Crystal record: As3PTe6 (Cm)

As3PTe6 was derived from As2Te3 (R-3m) by replacing 25% of the As by P in an ordered pattern.

Structure relaxed by rVV10 in our DFT code. Also run on that structure: the hybrid HSE06+D3(BJ) (VASP). Relaxed separately: r2SCAN+D3(BJ) (our DFT code) and vdW-DF3-opt1 (Quantum ESPRESSO).

Computing times, on virtual CPUs of a shared Intel Xeon server
Method | k-points | One run
rVV10 (our DFT code) | 7×4×7 | 4.8 min on 1 CPU
vdW-DF3-opt1 (Quantum ESPRESSO) | 7×4×7 | not given
r2SCAN+D3(BJ) (our DFT code) | 7×4×7 | 3 min on 1 CPU
HSE06+D3(BJ) (VASP) | 4×2×4 | not given
One run is the wall time to compute the 10-atom cell from scratch, at fixed geometry with those k-points, plus any analysis of its bands, orbitals and charges, which differs between methods.

Spin-orbit coupling is left out of the properties listed below, though the crystal holds Te. The formation energy's elemental references include orthorhombic P. vdW-DF3-opt1 is a nonlocal van der Waals functional of the third generation, whose exchange and kernel were fitted together to molecular dimers. The geometry comes from the rVV10 functional, which tends to make lattice constants too large, by up to about 3%.

The crystal is monoclinic (Cm). Its primitive cell in extended XYZ format, in Å:
10
Lattice="-4.1228 0 0 0 -7.1863 -0.0396 2.0614 1.2532 9.9258" pbc="T T T"
P 0 -4.743 2.207
As -2.061 -1.273 1.656
As 0 -4.785 7.729
As -2.061 -1.111 8.239
Te -2.061 -5.921 9.852
Te -2.061 -3.6 0.041
Te 0 0.015 6.393
Te -2.061 -3.477 6.324
Te 0 -2.429 3.444
Te -2.061 -5.934 3.526

Property | rVV10 | HSE06+D3(BJ) | r2SCAN+D3(BJ) | vdW-DF3-opt1
Band gap (eV) | 0.02 | 0.30 | 0.23 | n/a
Formation energy (eV/atom) | 0.045 | n/a | 0.058 | 0.030
Volume per atom (Å³) | 29.39 | n/a | 27.90 | 27.16
Bulk modulus (GPa) | 32 | n/a | 29 | n/a
Shear modulus (GPa) | 19 | n/a | 20 | n/a

At 0 K, rVV10 finds no imaginary vibration at the zone centre. In rVV10 it is unstable against its elements.